Cubic FeGa2O4 from first principles

FeGa2O4 was derived from FeCr2O4 (I41/amd) by replacing Cr by Ga.

VASP relaxed the cell in PBEsol, with PBE PAW potentials (O, Fe, Ga_d), a 520 eV cutoff, Gaussian smearing of 0.1 eV. A copy was also relaxed with the machine-learned potential PET-OMat-S.

Computing times, on virtual CPUs of a shared server
Method | k-points | Work | Runs | Total CPU time
PBEsol (VASP) | 8×8×8 | 5 cells of 14 atoms, relaxed | 40 | 5.9 h
revTPSS (VASP) | 8×8×8 | 5 cells of 14 atoms, relaxed | 18 | 19 h
PET-OMat-S | n/a | 5 cells of 14 atoms, relaxed, some with phonons and elastic constants | 61 | 0.3 min
This crystal was computed as one of a series. A total includes any relaxation, mostly from another method's geometry, and further runs for band edges, spin states, other properties or references, whose cells and meshes can differ.

PBEsol often misses the gap of magnetic compounds like this one. Bulk FeGa2O4 was computed with parallel spins. At its relaxed geometry under PBEsol, one antiparallel start ends about 20 meV per magnetic atom lower, so the moment, gap and stability given are not the ground state's.

The crystal is cubic (Fd-3m). Its primitive cell in POSCAR format:
FeGa2O4
1.0
-2.9642 2.9642 4.192
2.9642 -2.9642 4.192
2.9642 2.9642 -4.192
O Ga Fe
8 4 2
Direct
0.1365 0.8635 0.727
0.6135 0.8404 0.227
0.6135 0.3865 0.227
0.1596 0.3865 0.773
0.1365 0.8635 0.273
0.5904 0.8635 0.727
0.6135 0.3865 0.773
0.1365 0.4096 0.273
0.375 0.625 0.75
0.875 0.625 0.25
0.375 0.125 0.75
0.375 0.625 0.25
0 0 0
0.75 0.25 0.5

Property | Method and value
Formation energy (eV/atom) | PBEsol gives −1.651
Spin moment per atom (μB) | PBEsol gives 0.58
Volume per atom (Å³) | PBEsol gives 10.52, PET-OMat-S gives 11.08
Bulk modulus (GPa) | PET-OMat-S gives 163

It has no band gap in PBEsol, and the states at the Fermi level are mainly Fe d.

The measured lattice constant a is 8.363 Å (quoted by Mia et al., 2021), while PBEsol gives 8.384 Å. The measured volume per atom is 10.44 Å³ (quoted by Mia et al., 2021), while PBEsol gives 10.52 Å³.

At 0 K, PET-OMat-S finds no imaginary vibration at the zone centre.